Relaxed structures from a DFT study of Pt on Si's site in Si2ON2 (Cmc21)

They can include metastable forms and reference structures, such as a clean host or a free molecule. Learned potentials proposed many of the starting structures, and made any amorphous part.

A periodic cell (N32O16PtSi31), relaxed in r2SCAN:
80
Lattice="8.8846 -5.5009 0 -8.8846 -5.5009 0 0 -5.5009 -9.712" pbc="T T T"
Si -2.966 -12.832 -9.688
Si -1.54 -10.143 -9.685
Si -2.857 -7.399 -9.693
Si 7.165 -10.058 -9.551
O 4.428 -12.654 -9.548
O -4.534 -12.444 -9.508
O 0.047 -9.869 -9.464
N 2.527 -14.482 -8.987
N 1.938 -11.75 -9.003
N 2.561 -8.992 -9.003
N 1.76 -6.369 -9.028
O -0.315 -15.06 -8.859
N -1.978 -11.639 -8.931
N 6.839 -11.62 -8.9
N -2.439 -8.888 -8.925
N 6.126 -8.856 -8.918
Si 1.57 -11.888 -7.327
Si -1.572 -11.8 -7.265
Si -6.019 -9.159 -7.323
Si -2.861 -9.06 -7.263
Si 2.844 -9.107 -7.307
Si 1.489 -6.37 -7.315
Si 5.941 -9.012 -7.215
Si -1.641 -6.279 -7.243
O -0.007 -12.165 -7.057
O -4.431 -9.44 -7.076
O -0.077 -6.637 -6.995
O 4.393 -9.369 -6.913
N 2.504 -13.136 -6.584
N -6.936 -10.391 -6.571
N 1.936 -10.372 -6.583
N 2.439 -7.602 -6.572
N -2.503 -13.012 -6.487
N -1.917 -10.283 -6.494
N 6.87 -10.273 -6.49
N -2.54 -7.545 -6.497
Si 1.611 -10.229 -4.899
Si -6.005 -7.514 -4.916
Si 2.893 -7.465 -4.911
Si 1.581 -4.75 -4.898
Si -1.524 -10.119 -4.826
Si -2.873 -7.393 -4.822
Si 6.048 -7.346 -4.808
Si -1.569 -4.63 -4.845
O 0.06 -9.833 -4.603
O -4.459 -7.142 -4.589
O 4.451 -7.069 -4.628
O 0.023 -4.383 -4.64
N 1.907 -11.792 -4.208
N -6.338 -9.035 -4.158
N 2.607 -9.008 -4.184
N 6.496 -8.839 -4.071
N 1.921 -6.267 -4.141
N -1.993 -6.119 -4.072
N -1.918 -11.603 -4.025
N -2.421 -8.873 -4.05
Si 3.008 -9.128 -2.512
Si -7.189 -6.405 -2.517
Si 1.547 -6.414 -2.472
Si 2.912 -3.693 -2.483
Si -2.834 -9.034 -2.385
Si -1.594 -6.291 -2.409
Si 7.396 -6.219 -2.352
Si -2.732 -3.482 -2.406
O -4.391 -9.477 -2.212
O 4.582 -9.218 -2.2
O -0.031 -6.691 -2.205
O 0.106 -11.968 -2.106
N 2.346 -10.515 -1.841
N -6.393 -7.708 -1.74
N 2.428 -7.689 -1.72
N 1.979 -4.92 -1.712
N -1.883 -4.768 -1.651
N -1.857 -10.211 -1.567
N -2.553 -7.502 -1.641
N 6.525 -7.497 -1.619
Pt 1.246 -10.18 -0.206
Si 2.856 -7.49 -0.065
Si 2.847 -1.973 -0.079
Si 1.605 -4.733 -0.038

A periodic cell (N32O16PtSi31, atomic moments summing to 1.6 μB), relaxed in r2SCAN:
80
Lattice="8.8846 -5.5009 0 -8.8846 -5.5009 0 0 -5.5009 -9.712" pbc="T T T"
Si -2.983 -12.846 -9.695
Si -1.554 -10.154 -9.689
Si -2.833 -7.391 -9.701
O 4.479 -12.521 -9.564
Si 7.153 -10.077 -9.595
O -4.552 -12.46 -9.5
O 0.03 -9.87 -9.449
O -0.311 -15.006 -8.993
N 2.664 -14.402 -8.977
N 1.935 -11.74 -8.994
N 2.582 -9.033 -8.994
N 1.691 -6.464 -9.003
N -1.994 -11.652 -8.936
N 6.913 -11.636 -8.913
N -2.466 -8.896 -8.936
N 6.122 -8.879 -8.93
Si 1.569 -11.89 -7.319
Si -1.573 -11.81 -7.273
Si -5.97 -9.13 -7.31
Si -2.844 -9.059 -7.262
Si 2.847 -9.124 -7.296
Si 1.503 -6.388 -7.305
Si 5.936 -9.026 -7.226
Si -1.611 -6.281 -7.243
O -0.009 -12.187 -7.065
O -4.401 -9.441 -7.009
O 4.396 -9.394 -6.9
O -0.059 -6.618 -6.922
N 2.509 -13.122 -6.56
N -6.912 -10.379 -6.592
N 1.927 -10.376 -6.565
N 2.451 -7.617 -6.558
N -2.516 -13.02 -6.501
N -1.892 -10.285 -6.509
N 6.889 -10.27 -6.508
N -2.525 -7.54 -6.508
Si 1.604 -10.224 -4.885
Si -5.996 -7.495 -4.897
Si 2.881 -7.459 -4.901
Si 1.586 -4.732 -4.915
Si -1.563 -4.635 -4.854
Si -1.531 -10.132 -4.835
Si -2.862 -7.396 -4.832
Si 6.032 -7.365 -4.822
O 0.025 -4.365 -4.658
O 0.05 -9.851 -4.584
O -4.444 -7.134 -4.589
O 4.442 -7.087 -4.616
N 1.938 -11.765 -4.173
N -6.349 -9.015 -4.152
N 2.576 -8.992 -4.159
N -1.946 -11.616 -4.051
N -2.429 -8.882 -4.064
N 6.471 -8.861 -4.08
N 1.922 -6.244 -4.145
N -1.974 -6.129 -4.08
Si 2.992 -9.085 -2.496
Si -7.236 -6.416 -2.498
Si 1.554 -6.392 -2.472
Si 2.894 -3.674 -2.476
Si -2.851 -9.044 -2.402
Si -1.585 -6.308 -2.412
Si 7.363 -6.249 -2.384
Si -2.756 -3.515 -2.413
O 0.063 -12.033 -2.183
O -4.411 -9.465 -2.218
O 4.557 -9.302 -2.19
O -0.02 -6.706 -2.207
N 2.237 -10.461 -1.806
N -6.397 -7.684 -1.723
N 2.491 -7.627 -1.72
N 1.954 -4.894 -1.707
N -1.886 -4.786 -1.656
N -1.898 -10.246 -1.596
N -2.556 -7.516 -1.648
N 6.5 -7.524 -1.638
Pt 1.309 -10.134 -0.137
Si 2.918 -7.419 -0.055
Si 1.59 -4.73 -0.028
Si 2.817 -1.998 -0.043

A periodic cell (N32O16PtSi31, charge +2), relaxed in r2SCAN:
80
Lattice="8.8846 -5.5009 0 -8.8846 -5.5009 0 0 -5.5009 -9.712" pbc="T T T"
Si -1.559 -10.191 -9.705
Si 7.05 -10.147 -9.7
O 4.496 -12.572 -9.535
O -4.51 -12.497 -9.517
O -0.323 -14.971 -9.367
O 0.011 -9.878 -9.434
N 1.961 -11.714 -8.962
N 2.506 -8.957 -8.961
N 1.853 -6.295 -8.976
N -1.966 -11.69 -8.949
N 6.936 -11.667 -8.949
N -6.204 -8.918 -8.934
N -2.475 -8.939 -8.948
N 6.175 -8.907 -8.941
Si 1.567 -11.866 -7.287
Si -1.565 -11.841 -7.279
Si -2.818 -9.088 -7.27
Si 2.846 -9.112 -7.27
Si -1.603 -6.309 -7.268
Si -5.941 -9.124 -7.205
Si 5.952 -9.057 -7.23
Si 1.539 -6.368 -7.242
O 0.003 -12.228 -7.071
O -4.386 -9.467 -7.004
O 4.401 -9.432 -6.959
O -0.03 -6.65 -7.03
N -6.937 -10.349 -6.553
N 2.524 -13.098 -6.539
N -2.523 -13.049 -6.515
N 1.909 -10.35 -6.535
N -1.876 -10.315 -6.523
N 6.927 -10.294 -6.535
N -2.517 -7.559 -6.532
N 2.487 -7.593 -6.531
Si 1.572 -10.188 -4.859
Si -5.993 -7.457 -4.86
Si -2.868 -7.415 -4.856
Si 2.892 -7.433 -4.863
Si -1.573 -4.666 -4.861
Si 1.56 -4.705 -4.867
Si -1.544 -10.159 -4.844
Si 6.028 -7.403 -4.836
O 0.023 -9.833 -4.55
O -4.442 -7.105 -4.586
O 4.45 -7.085 -4.585
O 0.004 -4.356 -4.63
N -1.913 -11.672 -4.085
N 1.935 -11.721 -4.119
N -6.38 -8.976 -4.131
N 2.549 -8.966 -4.122
N -2.493 -8.925 -4.106
N 6.417 -8.915 -4.1
N -1.948 -6.173 -4.106
N 1.928 -6.219 -4.114
Si -2.912 -9.053 -2.451
Si 2.985 -9.064 -2.479
Si -7.294 -6.413 -2.466
Si 2.849 -3.659 -2.462
Si 1.531 -6.382 -2.449
Si -1.582 -6.343 -2.435
Si 7.314 -6.284 -2.414
Si -2.777 -3.569 -2.428
O -4.468 -9.422 -2.194
O 4.527 -9.341 -2.157
O -0.023 -6.737 -2.189
O 0.026 -11.936 -2.088
N 2.2 -10.445 -1.725
N -2.033 -10.305 -1.658
N -6.451 -7.666 -1.697
N -2.549 -7.554 -1.674
N 2.461 -7.635 -1.671
N 6.49 -7.577 -1.661
N 1.934 -4.887 -1.681
N -1.897 -4.828 -1.671
Si 2.864 -1.986 -0.057
Pt 1.388 -10.063 -0.028
Si -2.937 -7.368 -0.011
Si 2.936 -7.367 -0.045
Si 1.564 -4.708 -0.01
Si -2.812 -1.945 -0.006

A periodic cell (N32O16PtSi31, charge -2), relaxed in r2SCAN:
80
Lattice="8.8846 -5.5009 0 -8.8846 -5.5009 0 0 -5.5009 -9.712" pbc="T T T"
Si -2.961 -12.898 -9.685
Si -1.575 -10.154 -9.683
Si -2.839 -7.368 -9.692
O 4.494 -12.434 -9.58
O -4.53 -12.503 -9.484
Si 7.424 -10.117 -9.533
O 0.014 -9.869 -9.463
N 1.947 -11.715 -8.998
N 2.556 -8.99 -9.007
N -6.147 -8.897 -8.986
N 6.208 -8.925 -8.964
N 1.676 -6.404 -9.007
N -1.987 -11.664 -8.936
N 6.96 -11.675 -8.895
N -2.498 -8.903 -8.933
O -0.312 -15.097 -8.465
Si -5.962 -9.095 -7.362
Si 1.599 -11.864 -7.323
Si -1.556 -11.818 -7.276
Si -2.855 -9.061 -7.25
Si 2.844 -9.072 -7.318
Si 5.971 -9.049 -7.267
Si 1.502 -6.315 -7.334
Si -1.581 -6.281 -7.23
O 0.015 -12.138 -7.057
O 4.404 -9.333 -6.967
O -4.398 -9.417 -6.937
O -0.037 -6.591 -6.858
N 2.52 -13.095 -6.559
N -6.882 -10.341 -6.575
N 1.95 -10.339 -6.575
N 2.449 -7.569 -6.574
N -2.473 -13.048 -6.507
N -1.902 -10.3 -6.511
N 6.814 -10.315 -6.461
N -2.481 -7.561 -6.489
Si 1.626 -10.205 -4.888
Si -5.986 -7.477 -4.905
Si 2.874 -7.432 -4.917
Si 1.596 -4.7 -4.921
Si -1.53 -10.147 -4.836
Si -2.84 -7.412 -4.821
Si 6.033 -7.379 -4.836
Si -1.574 -4.644 -4.843
O 4.447 -7.076 -4.658
O 0.018 -4.356 -4.668
O 0.053 -9.866 -4.615
O -4.422 -7.143 -4.594
N 1.97 -11.742 -4.198
N 2.569 -8.952 -4.17
N -1.972 -11.62 -4.057
N -6.35 -8.985 -4.137
N 6.456 -8.869 -4.069
N 1.937 -6.209 -4.138
N -1.956 -6.142 -4.06
N -2.41 -8.896 -4.047
Si 2.926 -9.091 -2.473
Si -7.26 -6.37 -2.512
Si 1.591 -6.359 -2.459
Si 2.91 -3.622 -2.461
O 0.044 -12.24 -2.352
Si -2.808 -9.076 -2.371
Si -1.571 -6.309 -2.395
Si 7.383 -6.28 -2.391
Si -2.801 -3.519 -2.403
O -4.391 -9.447 -2.213
O 4.515 -9.332 -2.212
O 0.005 -6.661 -2.191
N 2.057 -10.39 -1.884
N -6.368 -7.624 -1.73
N 2.528 -7.58 -1.721
N 1.96 -4.847 -1.706
N -1.827 -10.268 -1.586
N -2.518 -7.534 -1.64
N 6.473 -7.53 -1.637
N -1.915 -4.791 -1.649
Pt 1.002 -10.154 -0.201
Si 2.939 -7.446 -0.025
Si 1.593 -4.707 -0.025
Si 2.789 -1.926 -0.039

A periodic cell (N32O16PtSi31, charge -2, atomic moments summing to 1.6 μB), relaxed in r2SCAN:
80
Lattice="8.8846 -5.5009 0 -8.8846 -5.5009 0 0 -5.5009 -9.712" pbc="T T T"
Si -2.943 -12.891 -9.696
Si -1.553 -10.161 -9.69
Si -2.843 -7.387 -9.691
O 4.469 -12.551 -9.512
O -4.501 -12.49 -9.51
Si 7.397 -10.087 -9.53
O 0.032 -9.867 -9.468
N 2.612 -14.435 -8.983
N 1.951 -11.718 -8.998
N 2.567 -8.98 -9.004
N 6.195 -8.913 -8.965
N 1.79 -6.336 -8.974
N -1.961 -11.67 -8.942
N 6.943 -11.671 -8.914
N -2.467 -8.911 -8.938
O -0.343 -15.153 -8.414
Si 1.6 -11.862 -7.321
Si -1.552 -11.82 -7.277
Si -5.993 -9.116 -7.349
Si -2.849 -9.062 -7.264
Si 2.851 -9.068 -7.313
Si 5.976 -9.05 -7.265
Si 1.526 -6.32 -7.331
Si -1.568 -6.279 -7.25
O 0.018 -12.135 -7.051
O -4.409 -9.403 -7.008
O 4.41 -9.336 -6.963
O -0.025 -6.615 -6.893
N 2.518 -13.102 -6.564
N 1.96 -10.342 -6.575
N 2.456 -7.574 -6.559
N -2.467 -13.051 -6.507
N -6.884 -10.351 -6.547
N -1.915 -10.306 -6.511
N 6.814 -10.324 -6.464
N -2.476 -7.562 -6.502
Si 1.627 -10.2 -4.888
Si -5.993 -7.476 -4.905
Si 2.886 -7.429 -4.912
Si 1.591 -4.703 -4.901
Si -1.528 -10.15 -4.839
Si -2.841 -7.415 -4.833
Si 6.041 -7.382 -4.836
Si -1.579 -4.653 -4.846
O 4.458 -7.064 -4.652
O 0.013 -4.365 -4.659
O 0.053 -9.852 -4.628
O -4.426 -7.144 -4.61
N 1.955 -11.745 -4.197
N 2.585 -8.951 -4.181
N -1.95 -11.631 -4.059
N -6.36 -8.977 -4.13
N -2.42 -8.903 -4.058
N 6.45 -8.878 -4.072
N -1.957 -6.151 -4.066
N 1.946 -6.21 -4.128
Si 2.923 -9.092 -2.488
Si -7.265 -6.356 -2.504
Si 1.599 -6.354 -2.453
Si 2.905 -3.604 -2.455
Si -2.812 -9.076 -2.378
Si -1.562 -6.313 -2.403
Si 7.364 -6.28 -2.382
Si -2.809 -3.532 -2.406
O 0.037 -12.203 -2.281
O -4.398 -9.425 -2.218
O 4.51 -9.352 -2.21
O 0.015 -6.65 -2.194
N 2.029 -10.362 -1.911
N -6.372 -7.609 -1.719
N 2.541 -7.579 -1.725
N -1.909 -4.795 -1.654
N 1.971 -4.843 -1.702
N -1.874 -10.283 -1.585
N -2.498 -7.54 -1.647
N 6.447 -7.536 -1.642
Pt 0.995 -10.033 -0.21
Si 2.901 -7.47 -0.031
Si 1.611 -4.701 -0.024
Si 2.814 -1.906 -0.027

A periodic cell (N32O16PtSi31, charge -4), relaxed in r2SCAN:
80
Lattice="8.8846 -5.5009 0 -8.8846 -5.5009 0 0 -5.5009 -9.712" pbc="T T T"
Si -2.89 -12.957 -9.71
Si 2.898 -12.933 -9.673
Si -1.587 -10.175 -9.709
Si 1.599 -10.189 -9.675
Si -2.882 -7.392 -9.709
Si 7.394 -10.145 -9.633
O -4.435 -12.582 -9.503
O 4.474 -12.434 -9.492
O -0.008 -9.854 -9.478
O -0.116 -15.172 -9.092
N -1.933 -11.706 -8.966
N 6.238 -8.979 -8.971
N -2.536 -8.938 -8.954
N 2.692 -14.378 -8.923
N 1.944 -11.683 -8.906
N 6.976 -11.715 -8.938
N 2.552 -8.996 -8.917
N 1.971 -6.325 -8.872
Si -1.541 -11.834 -7.294
Si -6.015 -9.076 -7.314
Si -2.894 -9.085 -7.268
Si 5.992 -9.082 -7.285
Si -1.538 -6.323 -7.275
Si 1.581 -6.305 -7.291
Si 1.622 -11.801 -7.208
Si 2.842 -9.09 -7.209
O 0.02 -12.108 -7.015
O -4.434 -9.397 -6.91
O 4.441 -9.344 -6.948
O 0.006 -6.625 -6.919
N -2.437 -13.087 -6.532
N 2.491 -13.094 -6.482
N -6.917 -10.318 -6.504
N -1.972 -10.34 -6.542
N 6.896 -10.333 -6.509
N -2.466 -7.583 -6.516
N 2.489 -7.553 -6.508
N 2.017 -10.346 -6.409
Si -1.507 -10.167 -4.883
Si 2.946 -7.395 -4.878
Si 6.052 -7.387 -4.866
Si -1.587 -4.665 -4.851
Si 1.589 -4.699 -4.855
O 0.04 -9.783 -4.848
Si -6.01 -7.478 -4.827
Si -2.844 -7.45 -4.844
O 4.51 -6.919 -4.69
Si 1.637 -10.152 -4.562
O -4.414 -7.176 -4.597
O -0.004 -4.369 -4.612
N 2.786 -8.899 -4.184
N 1.984 -11.784 -4.066
N -1.894 -11.663 -4.104
N -6.349 -9.004 -4.085
N -2.424 -8.942 -4.083
N 6.377 -8.912 -4.095
N -1.962 -6.174 -4.084
N 1.954 -6.202 -4.09
N 1.222 -9.919 -2.618
Si -2.802 -9.134 -2.407
Si 2.746 -9.087 -2.408
Si 7.359 -6.37 -2.417
Si -7.374 -6.292 -2.356
Si -1.573 -6.33 -2.414
Si 1.604 -6.339 -2.411
Si -2.937 -3.576 -2.418
Si 2.902 -3.62 -2.408
O -0.033 -1.441 -2.305
O -4.385 -9.475 -2.217
O 4.401 -9.408 -2.178
O 0.004 -6.604 -2.19
N -6.37 -7.663 -1.67
N -2.467 -7.6 -1.668
N 6.355 -7.573 -1.673
N 2.561 -7.503 -1.664
N -1.977 -4.821 -1.669
N -1.871 -10.359 -1.637
N 1.957 -4.839 -1.645
Pt -7.046 -4.914 -0.67
Si 2.855 -1.934 0

A periodic cell (N32O16PtSi31, charge -3, atomic moments summing to 0.7 μB), relaxed in r2SCAN:
80
Lattice="8.8846 -5.5009 0 -8.8846 -5.5009 0 0 -5.5009 -9.712" pbc="T T T"
Si 2.92 -12.948 -9.706
Si -1.601 -10.169 -9.709
O 4.469 -12.423 -9.583
Si 7.492 -10.206 -9.628
O -4.462 -12.598 -9.504
O -0.013 -9.857 -9.484
N -2.519 -14.449 -8.993
N -1.958 -11.69 -8.967
N 1.938 -11.692 -8.979
N 6.957 -11.746 -8.987
N 2.526 -8.964 -8.988
N -6.125 -8.897 -8.95
N -2.546 -8.939 -8.975
N 1.848 -6.304 -8.932
O 8.484 -10.091 -8.134
Si -1.361 -6.137 -7.366
Si -1.559 -11.82 -7.299
Si 1.601 -11.842 -7.302
Si -5.927 -9.068 -7.331
Si 2.875 -9.06 -7.31
Si 6.031 -9.08 -7.308
Si -2.813 -9.001 -7.268
Si 1.593 -6.301 -7.291
O 0.015 -12.135 -7.056
O 4.446 -9.357 -7.073
O -4.36 -9.334 -6.892
O 0.076 -6.711 -6.806
N -1.9 -10.3 -6.553
N -2.372 -7.508 -6.563
N -2.475 -13.062 -6.537
N 2.507 -13.07 -6.528
N -6.823 -10.321 -6.519
N 1.969 -10.318 -6.55
N 2.544 -7.56 -6.54
N 6.779 -10.348 -6.44
Si -1.543 -10.159 -4.874
Si 1.621 -10.175 -4.864
Si -5.979 -7.426 -4.88
Si -2.805 -7.403 -4.917
Si 2.89 -7.414 -4.88
Si 6.035 -7.412 -4.866
Si -1.584 -4.671 -4.853
Si 1.603 -4.665 -4.891
O -4.395 -7.117 -4.653
O 0.01 -4.353 -4.672
O 0.037 -9.866 -4.637
O 4.465 -7.08 -4.618
N -1.954 -11.658 -4.121
N 1.99 -11.691 -4.138
N -6.384 -8.921 -4.104
N -2.446 -8.911 -4.111
N 2.538 -8.916 -4.135
N 6.411 -8.911 -4.088
N -1.933 -6.171 -4.076
N 1.966 -6.171 -4.108
Si -7.336 -6.302 -2.457
Si -2.836 -9.093 -2.43
Si 2.832 -9.078 -2.425
Si -1.568 -6.327 -2.419
Si 1.601 -6.32 -2.435
Si 7.314 -6.321 -2.435
Si -2.885 -3.571 -2.429
Si 2.87 -3.548 -2.434
O -0.013 -12.265 -2.345
O -4.433 -9.369 -2.226
O 4.429 -9.408 -2.214
O 0.015 -6.619 -2.186
N 1.818 -10.271 -1.846
N -1.953 -10.338 -1.671
N -2.484 -7.571 -1.678
N 6.391 -7.578 -1.69
N -6.398 -7.548 -1.691
N 2.526 -7.543 -1.693
N -1.961 -4.819 -1.671
N 1.947 -4.8 -1.686
Pt 0.863 -10.058 -0.057
Si -2.89 -7.451 -0.008
Si 1.576 -4.681 -0.006
Si -2.881 -1.901 -0.016
Si 2.82 -1.895 -0.003

A periodic cell (N32O16PtSi31, charge -1, atomic moments summing to 0.8 μB), relaxed in r2SCAN:
80
Lattice="8.8846 -5.5009 0 -8.8846 -5.5009 0 0 -5.5009 -9.712" pbc="T T T"
Si -2.979 -12.841 -9.678
Si -1.542 -10.141 -9.677
Si -2.849 -7.382 -9.686
O 4.457 -12.562 -9.549
O -4.544 -12.446 -9.497
Si 7.214 -10.059 -9.526
O 0.045 -9.862 -9.457
N 2.587 -14.423 -8.992
N 1.939 -11.734 -9.003
N 2.593 -9.015 -9.006
N 1.696 -6.433 -9.015
N -1.983 -11.641 -8.925
N 6.877 -11.63 -8.888
N -2.451 -8.887 -8.923
N 6.117 -8.87 -8.92
O -0.33 -15.066 -8.75
Si -6.003 -9.128 -7.354
Si 1.583 -11.882 -7.327
Si -1.565 -11.8 -7.262
Si -2.858 -9.054 -7.255
Si 2.843 -9.097 -7.308
Si 1.493 -6.358 -7.335
Si 5.938 -9.016 -7.216
Si -1.616 -6.272 -7.228
O 0.001 -12.155 -7.054
O -4.419 -9.423 -7.038
O 4.391 -9.355 -6.896
O -0.064 -6.605 -6.918
N 2.515 -13.119 -6.573
N -6.91 -10.373 -6.584
N 1.939 -10.362 -6.581
N 2.44 -7.594 -6.57
N -2.494 -13.015 -6.486
N -1.91 -10.282 -6.493
N 6.85 -10.277 -6.474
N -2.516 -7.545 -6.487
Si 1.625 -10.224 -4.894
Si -5.99 -7.5 -4.913
Si 2.884 -7.453 -4.915
Si 1.595 -4.73 -4.918
Si -1.52 -10.123 -4.824
Si -2.852 -7.392 -4.814
Si 6.042 -7.349 -4.809
Si -1.562 -4.625 -4.84
O 0.031 -4.364 -4.655
O 0.064 -9.849 -4.602
O -4.437 -7.143 -4.587
O 4.448 -7.068 -4.634
N 1.939 -11.776 -4.207
N -6.331 -9.019 -4.153
N 2.6 -8.988 -4.182
N 6.494 -8.838 -4.064
N 1.926 -6.242 -4.145
N -1.974 -6.117 -4.061
N -1.948 -11.596 -4.026
N -2.4 -8.871 -4.038
Si 2.99 -9.107 -2.502
Si -7.203 -6.395 -2.515
Si 1.573 -6.39 -2.47
Si 2.921 -3.665 -2.475
Si -2.812 -9.043 -2.371
Si -1.577 -6.293 -2.396
Si 7.398 -6.24 -2.36
Si -2.747 -3.49 -2.399
O 0.085 -12.097 -2.223
O -4.378 -9.469 -2.214
O 4.572 -9.265 -2.204
O -0.009 -6.68 -2.199
N 2.258 -10.468 -1.869
N -6.37 -7.679 -1.734
N 2.497 -7.629 -1.733
N 1.975 -4.888 -1.713
N -1.831 -10.227 -1.558
N -2.537 -7.506 -1.629
N 6.506 -7.502 -1.618
N -1.882 -4.77 -1.643
Pt 1.185 -10.155 -0.222
Si 2.889 -7.464 -0.054
Si 2.813 -1.961 -0.05
Si 1.612 -4.721 -0.034

A periodic cell (N32O16PtSi31, charge +1, atomic moments summing to 0.8 μB), relaxed in r2SCAN:
80
Lattice="8.8846 -5.5009 0 -8.8846 -5.5009 0 0 -5.5009 -9.712" pbc="T T T"
Si -2.954 -12.846 -9.707
Si -1.547 -10.161 -9.697
Si -2.839 -7.411 -9.706
Si 7.107 -10.082 -9.637
O 4.456 -12.607 -9.523
O -4.523 -12.453 -9.521
O 0.032 -9.864 -9.453
O -0.321 -14.934 -9.122
N 1.94 -11.735 -8.976
N 2.546 -8.988 -8.978
N 1.804 -6.365 -9.001
N 2.591 -14.441 -8.948
N -1.972 -11.66 -8.942
N 6.908 -11.632 -8.934
N -2.452 -8.903 -8.94
N 6.12 -8.882 -8.937
Si 1.56 -11.885 -7.301
Si -1.575 -11.818 -7.273
Si -5.979 -9.141 -7.262
Si -2.838 -9.066 -7.27
Si 2.847 -9.124 -7.282
Si 1.526 -6.383 -7.27
Si -1.614 -6.288 -7.259
Si 5.938 -9.033 -7.229
O -0.011 -12.2 -7.055
O -4.406 -9.441 -7.038
O -0.048 -6.64 -7.013
O 4.397 -9.418 -6.916
N 2.505 -13.123 -6.553
N -6.924 -10.381 -6.559
N 1.917 -10.369 -6.554
N -2.528 -13.026 -6.506
N -1.898 -10.293 -6.514
N 6.912 -10.272 -6.524
N 2.464 -7.614 -6.542
N -2.525 -7.543 -6.519
Si 1.585 -10.22 -4.875
Si -5.998 -7.488 -4.885
Si 2.885 -7.462 -4.877
Si 1.576 -4.734 -4.88
Si -1.566 -4.642 -4.858
Si -1.541 -10.14 -4.839
Si -2.869 -7.397 -4.843
Si 6.029 -7.376 -4.825
O 0.036 -9.845 -4.572
O -4.45 -7.12 -4.594
O 4.442 -7.093 -4.597
O 0.019 -4.368 -4.638
N 1.922 -11.764 -4.157
N -1.933 -11.634 -4.059
N -6.352 -9.012 -4.144
N 2.562 -8.998 -4.139
N -2.456 -8.894 -4.085
N 6.453 -8.877 -4.088
N 1.923 -6.25 -4.122
N -1.969 -6.14 -4.093
Si 2.985 -9.104 -2.484
Si -7.26 -6.437 -2.491
Si 1.541 -6.401 -2.454
Si 2.89 -3.686 -2.473
Si -2.866 -9.039 -2.424
Si -1.588 -6.313 -2.424
Si 7.342 -6.257 -2.389
Si -2.768 -3.53 -2.419
O -4.42 -9.458 -2.204
O 4.544 -9.321 -2.177
O -0.028 -6.711 -2.196
O 0.049 -12.006 -2.118
N 2.239 -10.493 -1.77
N -6.413 -7.696 -1.719
N 2.447 -7.667 -1.689
N -2.551 -7.524 -1.659
N 1.964 -4.908 -1.692
N -1.889 -4.793 -1.662
N -1.927 -10.251 -1.623
N 6.474 -7.532 -1.647
Pt 1.31 -10.154 -0.092
Si 2.865 -1.995 -0.066
Si 2.89 -7.431 -0.043
Si 1.586 -4.725 -0.02

A periodic cell (N32O16PtSi31), relaxed in r2SCAN:
80
Lattice="8.8846 -5.5009 0 -8.8846 -5.5009 0 0 -5.5009 -9.712" pbc="T T T"
Si -2.979 -12.835 -9.669
Si -1.539 -10.15 -9.667
Si -2.829 -7.399 -9.686
O 4.445 -12.678 -9.623
O -4.555 -12.482 -9.503
Si 7.171 -10.058 -9.537
O 0.053 -9.912 -9.441
N 1.958 -11.789 -8.992
N -6.347 -9.033 -8.991
N 2.563 -9.03 -8.994
N 1.741 -6.385 -9.018
O -0.271 -15.121 -8.92
N -2.726 -14.345 -8.887
N -2.004 -11.633 -8.91
N 6.817 -11.611 -8.87
N -2.424 -8.886 -8.904
Si 1.578 -11.914 -7.32
Si -1.571 -11.796 -7.251
Si -6.021 -9.196 -7.325
Si 2.853 -9.128 -7.3
Si 1.479 -6.389 -7.312
Si -2.862 -9.063 -7.246
Si 5.954 -9.005 -7.192
Si -1.645 -6.281 -7.223
O -0.005 -12.165 -7.061
O -4.429 -9.455 -7.067
O -0.086 -6.654 -6.968
O 4.405 -9.367 -6.9
N 2.493 -13.172 -6.578
N -6.932 -10.42 -6.559
N 1.958 -10.402 -6.573
N 2.44 -7.622 -6.567
N -2.489 -13.006 -6.462
N -1.91 -10.281 -6.471
N 6.882 -10.269 -6.474
N -2.555 -7.545 -6.48
Si 1.628 -10.241 -4.894
Si -6.024 -7.546 -4.91
Si 2.92 -7.483 -4.91
Si 1.587 -4.788 -4.889
Si -1.503 -10.105 -4.807
Si -2.892 -7.397 -4.808
Si 6.081 -7.338 -4.783
Si -1.562 -4.642 -4.832
O 0.084 -9.805 -4.6
O -4.482 -7.162 -4.574
O 4.477 -7.068 -4.616
O 0.032 -4.436 -4.613
N 1.882 -11.818 -4.197
N 2.653 -9.036 -4.184
N -6.353 -9.062 -4.147
N 6.547 -8.827 -4.058
N 1.936 -6.302 -4.127
N -2.026 -6.115 -4.057
N -1.858 -11.602 -3.994
N -2.426 -8.875 -4.032
Si 3.072 -9.132 -2.514
Si 1.531 -6.456 -2.465
Si -7.119 -6.384 -2.501
Si 2.879 -3.717 -2.471
Si -2.864 -9.025 -2.369
Si -1.613 -6.297 -2.398
Si -2.66 -3.452 -2.393
Si 7.44 -6.164 -2.311
O -4.421 -9.46 -2.205
O 4.642 -9.055 -2.201
O -0.053 -6.713 -2.222
O 0.19 -11.681 -1.977
N -6.332 -5.066 -1.825
N 2.376 -7.752 -1.703
N -6.464 -7.748 -1.718
N 1.974 -4.965 -1.703
N -2.578 -7.495 -1.625
N 6.668 -7.5 -1.582
N -1.878 -4.773 -1.635
N -1.917 -10.199 -1.541
Pt 1.286 -10.211 -0.298
Si 2.865 -7.537 -0.061
Si 2.818 -2 -0.058
Si 1.612 -4.775 -0.026
